Relaxed structures: TiGe3O8

One point defect at a time was put into TiGe3O8: O vacancy (site 4 of 4); Ti vacancy; O interstitial. The perfect cell has 48 atoms. Its lattice was held, and the atoms relaxed.

TiGe3O8 (P2/m), relaxed in r2SCAN+D3(BJ):
{"group": "P2/m", "cell": {"a": 4.455, "b": 2.879, "c": 8.91, "beta": 90.14}, "sites": [["Ge", "1a", 0, 0, 0], ["Ge", "2n", 0.4996, 0.5, 0.2444], ["O", "2m", 0.3067, 0, 0.8519], ["O", "2m", 0.3088, 0, 0.3405], ["O", "2n", 0.191, 0.5, 0.0967], ["O", "2n", 0.2029, 0.5, 0.6013], ["Ti", "1c", 0, 0, 0.5]]}

A neutral O vacancy (site 4 of 4) in TiGe3O8 (P2/m), 48-atom cell, relaxed in r2SCAN:
47
Lattice="4.4667 -5.7657 0.0044 4.4667 5.7657 0.0044 -4.4578 0 8.9336" pbc="T T T"
Ge 4.483 -2.896 0.007
Ge 4.483 0.013 0.007
Ge 4.463 2.929 0.02
Ge 4.463 5.719 0.02
O 3.627 -1.441 0.85
O 3.671 4.324 0.842
O 3.617 -4.345 0.851
O 3.617 1.462 0.851
O 1.412 0.006 1.325
O 5.878 2.876 1.33
O 5.811 -2.882 1.352
O 5.811 -0.001 1.352
Ge 2.272 -1.441 2.157
Ge 6.729 1.419 2.158
Ge 2.262 1.464 2.153
Ge 6.224 -1.441 2.621
O 3.141 -2.874 3.037
O 3.141 -0.009 3.037
O -1.404 0.006 3.083
O 3.062 2.877 3.087
O 0.945 -1.441 3.543
O 0.915 1.44 3.56
O 5.382 1.443 3.564
Ti 0.009 -0.028 4.389
Ti 4.475 2.91 4.393
Ti 4.411 0.091 4.537
Ti -0.055 2.792 4.533
O -0.882 -1.441 5.349
O 3.639 -1.441 5.309
O -0.884 1.432 5.381
O 3.582 1.451 5.386
O 1.415 2.885 5.848
O 1.403 -2.879 5.874
O 1.403 -0.003 5.874
O 5.882 -0.002 5.852
Ge -2.2 -1.441 6.74
Ge 2.214 -1.441 6.768
Ge -2.25 1.446 6.771
Ge 2.217 1.437 6.775
O -1.342 -2.895 7.591
O -1.342 0.012 7.591
O 3.115 -0.007 7.582
O -1.352 2.889 7.577
O 0.913 4.324 8.027
O 0.864 -4.342 8.077
O 0.855 -1.441 8.069
O 0.864 1.46 8.077

A neutral O vacancy (site 4 of 4) in TiGe3O8 (P2/m), 48-atom cell, relaxed in PBEsol:
47
Lattice="4.4803 -5.7769 0.0034 4.4803 5.7769 0.0034 -4.4735 0 8.9598" pbc="T T T"
Ge 4.498 -2.903 0.007
Ge 4.498 0.014 0.007
Ge 4.476 2.937 0.019
Ge 4.476 5.729 0.019
O 3.631 -4.354 0.853
O 3.645 -1.444 0.857
O 3.631 1.466 0.853
O 3.679 4.333 0.852
O 1.42 0.006 1.333
O 5.9 2.883 1.336
O 5.835 -2.887 1.355
O 5.835 -0.001 1.355
Ge 2.283 -1.444 2.17
Ge 6.75 1.422 2.168
Ge 2.27 1.467 2.164
Ge 6.228 -1.444 2.639
O 3.156 -2.88 3.052
O -1.404 0.008 3.099
O 3.156 -0.009 3.052
O 3.076 2.88 3.103
O 0.945 -1.444 3.56
O 0.913 1.446 3.578
O 5.393 1.443 3.581
Ti 0.007 -0.03 4.396
Ti 4.487 2.918 4.399
Ti 4.42 0.1 4.554
Ti -0.061 2.788 4.551
O 3.662 -1.444 5.309
O -0.882 -1.444 5.354
O -0.883 1.429 5.393
O 3.597 1.46 5.397
O 1.403 -2.885 5.88
O 1.403 -0.003 5.88
O 5.895 -0.003 5.858
O 1.414 2.892 5.855
Ge -2.209 -1.444 6.753
Ge 2.215 -1.444 6.78
Ge -2.262 1.448 6.786
Ge 2.219 1.44 6.79
O -1.352 -2.9 7.611
O -1.352 0.012 7.611
O 3.119 -0.007 7.598
O -1.361 2.896 7.594
O 0.909 4.333 8.047
O 0.861 -4.353 8.097
O 0.85 -1.444 8.087
O 0.861 1.465 8.097

A neutral O vacancy (site 4 of 4) in TiGe3O8 (P2/m), 48-atom cell, relaxed in r2SCAN+D3(BJ):
47
Lattice="4.4546 -5.758 0.0054 4.4546 5.758 0.0054 -4.4438 0 8.9048" pbc="T T T"
Ge 4.472 -2.892 0.006
Ge 4.472 0.013 0.006
Ge 4.448 2.926 0.023
Ge 4.448 5.711 0.023
O 3.616 -1.439 0.848
O 3.654 4.318 0.847
O 3.607 -4.338 0.851
O 3.607 1.459 0.851
O 5.796 -2.877 1.348
O 1.406 0.006 1.32
O 5.796 -0.002 1.348
O 5.861 2.872 1.325
Ge 2.255 1.462 2.148
Ge 2.265 -1.439 2.15
Ge 6.71 1.417 2.153
Ge 6.213 -1.439 2.613
O 3.134 -2.869 3.028
O 3.134 -0.01 3.028
O -1.399 0.004 3.073
O 3.055 2.875 3.079
O 0.946 -1.439 3.533
O 0.916 1.439 3.547
O 5.371 1.44 3.552
Ti 0.011 -0.027 4.378
Ti 4.465 2.906 4.384
Ti 4.403 0.088 4.52
Ti -0.051 2.791 4.515
O -0.878 -1.439 5.335
O 3.626 -1.439 5.297
O -0.881 1.431 5.365
O 3.574 1.448 5.37
O 5.867 -0.004 5.833
O 1.412 2.883 5.828
O 1.4 -2.877 5.854
O 1.4 -0.002 5.854
Ge -2.194 -1.439 6.72
Ge 2.214 -1.439 6.744
Ge -2.241 1.443 6.748
Ge 2.213 1.435 6.754
O -1.337 -2.891 7.569
O -1.337 0.012 7.569
O 3.109 -0.006 7.561
O -1.346 2.885 7.555
O 0.856 -1.439 8.04
O 0.909 4.318 8.003
O 0.864 -4.337 8.051
O 0.864 1.458 8.051

A neutral Ti vacancy in TiGe3O8 (P2/m), 48-atom cell, spin-polarized, relaxed in r2SCAN:
{"group": "C2/m", "cell": {"a": 8.933, "b": 11.531, "c": 9.984, "beta": 116.46}, "sites": [["Ge", "4e", 0.25, 0.25, 0], ["Ge", "4i", 0.2491, 0.5, 0.9972], ["Ge", "8j", 0.1152, 0.1264, 0.2443], ["Ge", "8j", 0.1239, 0.376, 0.2436], ["O", "4i", 0.0218, 0.5, 0.8536], ["O", "4i", 0.0255, 0, 0.8558], ["O", "4i", 0.2329, 0, 0.6629], ["O", "4i", 0.235, 0.5, 0.6602], ["O", "8j", 0.0233, 0.25, 0.8573], ["O", "8j", 0.0529, 0.1235, 0.3986], ["O", "8j", 0.0581, 0.3662, 0.3929], ["O", "8j", 0.2041, 0.375, 0.0959], ["O", "8j", 0.2055, 0.1241, 0.101], ["O", "8j", 0.234, 0.2508, 0.6629], ["Ti", "2c", 0, 0, 0.5], ["Ti", "4h", 0, 0.2667, 0.5]]}

A neutral Ti vacancy in TiGe3O8 (P2/m), 48-atom cell, spin-polarized, relaxed in PBEsol (doubtful):
{"group": "C2/m", "cell": {"a": 8.961, "b": 11.554, "c": 10.015, "beta": 116.49}, "sites": [["Ge", "4e", 0.25, 0.25, 0], ["Ge", "4i", 0.2484, 0.5, 0.997], ["Ge", "8j", 0.1201, 0.1237, 0.2485], ["Ge", "8j", 0.1237, 0.3752, 0.2445], ["O", "4i", 0.0214, 0.5, 0.8535], ["O", "4i", 0.0275, 0, 0.8564], ["O", "4i", 0.2326, 0, 0.6618], ["O", "4i", 0.2373, 0.5, 0.6617], ["O", "8j", 0.0222, 0.2487, 0.8553], ["O", "8j", 0.0507, 0.124, 0.3994], ["O", "8j", 0.057, 0.3659, 0.3928], ["O", "8j", 0.2023, 0.3748, 0.0957], ["O", "8j", 0.2051, 0.125, 0.0994], ["O", "8j", 0.2325, 0.251, 0.6617], ["Ti", "2c", 0, 0, 0.5], ["Ti", "4h", 0, 0.2666, 0.5]]}

A neutral Ti vacancy in TiGe3O8 (P2/m), 48-atom cell, spin-polarized, relaxed in r2SCAN+D3(BJ):
{"group": "C2/m", "cell": {"a": 8.909, "b": 11.516, "c": 9.952, "beta": 116.45}, "sites": [["Ge", "4e", 0.25, 0.25, 0], ["Ge", "4i", 0.2492, 0.5, 0.9973], ["Ge", "8j", 0.1157, 0.1264, 0.2445], ["Ge", "8j", 0.1238, 0.376, 0.2436], ["O", "4i", 0.0219, 0.5, 0.8539], ["O", "4i", 0.0253, 0, 0.8557], ["O", "4i", 0.2326, 0, 0.6629], ["O", "4i", 0.234, 0.5, 0.6594], ["O", "8j", 0.0233, 0.25, 0.8573], ["O", "8j", 0.0532, 0.1236, 0.3988], ["O", "8j", 0.0579, 0.3669, 0.393], ["O", "8j", 0.2043, 0.375, 0.0962], ["O", "8j", 0.2056, 0.1241, 0.1012], ["O", "8j", 0.2337, 0.2507, 0.6626], ["Ti", "2c", 0, 0, 0.5], ["Ti", "4h", 0, 0.2669, 0.5]]}

A neutral O interstitial in TiGe3O8 (P2/m), 48-atom cell, relaxed in r2SCAN:
49
Lattice="4.4667 -5.7657 0.0044 4.4667 5.7657 0.0044 -4.4578 0 8.9336" pbc="T T T"
Ge 4.464 0.016 0.017
Ge 4.464 2.894 0.017
O 3.67 -4.31 0.833
O 3.639 -1.426 0.897
O 3.639 1.455 0.917
O 3.639 4.336 0.897
O 5.903 -0.007 1.246
O 5.903 2.917 1.246
O 5.842 -2.87 1.329
O 1.376 0.014 1.324
Ge 6.784 1.455 2.033
Ge 2.231 -1.43 2.191
Ge 6.698 -1.425 2.195
Ge 2.22 1.455 2.211
O 3.047 -2.902 3.041
O -1.42 0.046 3.037
O 3.011 -0.009 3.093
O 5.088 1.455 3.089
O 3.011 2.919 3.093
O 0.862 -1.454 3.557
O 5.329 -1.401 3.562
O 0.862 1.455 3.565
O 1.289 -4.31 4.331
Ti -0.01 -2.862 4.502
Ti 4.459 -2.869 4.491
Ti -0.008 0.014 4.487
Ti 4.457 0.007 4.506
O -0.91 -1.426 5.388
O 3.557 -1.429 5.393
O -0.891 1.455 5.419
O 3.497 1.455 5.367
O 1.368 0.008 5.906
O 1.368 2.903 5.906
O 1.352 -2.82 6.026
O 5.819 -0.036 6.031
Ge -2.228 -1.438 6.788
Ge 2.239 -1.417 6.793
Ge -2.226 1.455 6.797
Ge 2.216 1.455 6.75
O -1.36 -2.876 7.62
O 3.107 0.02 7.624
O -1.353 0.011 7.652
O -1.353 2.899 7.652
O 0.879 -4.31 8.097
O 0.86 -1.41 8.093
O 0.854 1.455 8.079
O 0.86 4.32 8.093
Ge 0.038 -2.85 8.924
Ge -4.429 -0.005 8.919

A neutral O interstitial in TiGe3O8 (P2/m), 48-atom cell, relaxed in PBEsol:
49
Lattice="4.4803 -5.7769 0.0034 4.4803 5.7769 0.0034 -4.4735 0 8.9598" pbc="T T T"
Ge 4.477 0.017 0.016
Ge 4.477 2.899 0.016
O 3.689 -4.319 0.838
O 3.655 -1.429 0.902
O 3.656 1.458 0.926
O 3.655 4.345 0.902
O 5.865 -2.875 1.333
O 1.385 0.014 1.329
O 5.925 -0.006 1.252
O 5.925 2.922 1.252
Ge 6.809 1.458 2.04
Ge 2.238 -1.433 2.204
Ge 6.718 -1.428 2.207
Ge 2.225 1.458 2.224
O 3.058 -2.908 3.059
O -1.422 0.047 3.055
O 3.02 -0.009 3.111
O 5.088 1.458 3.108
O 3.02 2.925 3.111
O 0.858 -1.457 3.573
O 5.338 -1.404 3.577
O 0.857 1.458 3.581
O 1.294 -4.319 4.346
Ti -0.008 -2.87 4.512
Ti 4.47 -2.873 4.503
Ti -0.01 0.013 4.5
Ti 4.472 0.009 4.516
O -0.91 -1.428 5.395
O 3.57 -1.432 5.398
O -0.892 1.458 5.425
O 3.511 1.458 5.373
O 1.366 0.008 5.915
O 1.366 2.908 5.915
O 1.347 -2.826 6.037
O 5.827 -0.035 6.041
Ge -2.234 -1.441 6.8
Ge 2.246 -1.419 6.804
Ge -2.235 1.458 6.809
Ge 2.221 1.458 6.761
O -1.368 -2.882 7.638
O 3.112 0.022 7.641
O -1.363 0.011 7.67
O -1.363 2.905 7.67
O 0.877 -4.319 8.116
O 0.859 -1.41 8.112
O 0.851 1.458 8.099
O 0.859 4.326 8.112
Ge 0.038 -2.854 8.947
Ge -4.442 -0.007 8.944

A neutral O interstitial in TiGe3O8 (P2/m), 48-atom cell, relaxed in r2SCAN+D3(BJ):
49
Lattice="4.4546 -5.758 0.0054 4.4546 5.758 0.0054 -4.4438 0 8.9048" pbc="T T T"
Ge 4.452 0.016 0.018
Ge 4.452 2.891 0.018
O 3.661 -4.305 0.834
O 3.63 -1.424 0.897
O 3.629 1.453 0.917
O 3.63 4.331 0.897
O 5.888 -0.007 1.242
O 5.888 2.914 1.242
O 5.828 -2.866 1.324
O 1.373 0.014 1.319
Ge 6.765 1.453 2.029
Ge 2.226 -1.428 2.185
Ge 6.68 -1.424 2.19
Ge 2.215 1.453 2.205
O 3.04 -2.898 3.034
O -1.415 0.047 3.029
O 3.003 -0.009 3.087
O 5.072 1.453 3.078
O 3.003 2.916 3.087
O 0.861 -1.452 3.543
O 5.315 -1.399 3.549
O 0.86 1.453 3.552
O 1.291 -4.305 4.316
Ti -0.008 -2.859 4.488
Ti 4.447 -2.865 4.477
Ti -0.008 0.013 4.472
Ti 4.447 0.008 4.493
O -0.907 -1.424 5.373
O 3.547 -1.427 5.378
O -0.888 1.453 5.404
O 3.489 1.453 5.352
O 1.365 0.008 5.886
O 1.365 2.899 5.886
O 1.348 -2.815 6.006
O 5.803 -0.036 6.012
Ge 2.211 1.453 6.73
Ge -2.22 -1.436 6.766
Ge 2.235 -1.415 6.772
Ge -2.218 1.453 6.775
O -1.353 -2.872 7.597
O -1.348 0.011 7.63
O 3.101 0.021 7.603
O -1.348 2.896 7.63
O 0.879 -4.305 8.07
O 0.86 -1.407 8.067
O 0.853 1.453 8.052
O 0.86 4.314 8.067
Ge 0.04 -2.846 8.896
Ge -4.414 -0.005 8.89
